Relaxed structures: Ca2Au4Zn3Ga

In Ca2Au4Zn3Ga, every Au atom was replaced by Li, Ag or Cd. Each began in the structure of Ca2Au4Zn3Ga, and the atoms and the lattice relaxed within its symmetry.

Ca2Li4Zn3Ga (P-4m2), relaxed in PBEsol (VASP):
{"group": "P-4m2", "cell": {"a": 4.148, "c": 11.551}, "sites": [["Ca", "2g", 0, 0.5, 0.2671], ["Ga", "1d", 0, 0, 0.5], ["Li", "1a", 0, 0, 0], ["Li", "1b", 0.5, 0.5, 0], ["Li", "2g", 0, 0.5, 0.63], ["Zn", "1c", 0.5, 0.5, 0.5], ["Zn", "2g", 0, 0.5, 0.8499]]}

Ca2Ag4Zn3Ga (P-4m2), relaxed in PBEsol (VASP):
{"group": "P-4m2", "cell": {"a": 4.125, "c": 11.559}, "sites": [["Ag", "1a", 0, 0, 0], ["Ag", "1b", 0.5, 0.5, 0], ["Ag", "2g", 0, 0.5, 0.6412], ["Ca", "2g", 0, 0.5, 0.2546], ["Ga", "1d", 0, 0, 0.5], ["Zn", "1c", 0.5, 0.5, 0.5], ["Zn", "2g", 0, 0.5, 0.8601]]}

Ca2Cd4Zn3Ga (P-4m2), unstable to distortion according to a learned potential, relaxed in PBEsol (VASP):
{"group": "P-4m2", "cell": {"a": 4.216, "c": 12.092}, "sites": [["Ca", "2g", 0, 0.5, 0.2458], ["Cd", "1a", 0, 0, 0], ["Cd", "1b", 0.5, 0.5, 0], ["Cd", "2g", 0, 0.5, 0.6418], ["Ga", "1d", 0, 0, 0.5], ["Zn", "1c", 0.5, 0.5, 0.5], ["Zn", "2g", 0, 0.5, 0.855]]}

Ca2Li4Zn3Ga (P-4m2), held on the lattice of Ca2Au4Zn3Ga, relaxed in r2SCAN (VASP):
{"group": "P-4m2", "cell": {"a": 4.239, "c": 11.15}, "sites": [["Ca", "2g", 0, 0.5, 0.2689], ["Ga", "1d", 0, 0, 0.5], ["Li", "1a", 0, 0, 0], ["Li", "1b", 0.5, 0.5, 0], ["Li", "2g", 0, 0.5, 0.6242], ["Zn", "1c", 0.5, 0.5, 0.5], ["Zn", "2g", 0, 0.5, 0.8521]]}

Ca2Li4Zn3Ga (P-4m2), held on the lattice of Ca2Au4Zn3Ga, relaxed in PBEsol (VASP):
{"group": "P-4m2", "cell": {"a": 4.177, "c": 11.209}, "sites": [["Ca", "2g", 0, 0.5, 0.2685], ["Ga", "1d", 0, 0, 0.5], ["Li", "1a", 0, 0, 0], ["Li", "1b", 0.5, 0.5, 0], ["Li", "2g", 0, 0.5, 0.6272], ["Zn", "1c", 0.5, 0.5, 0.5], ["Zn", "2g", 0, 0.5, 0.8507]]}
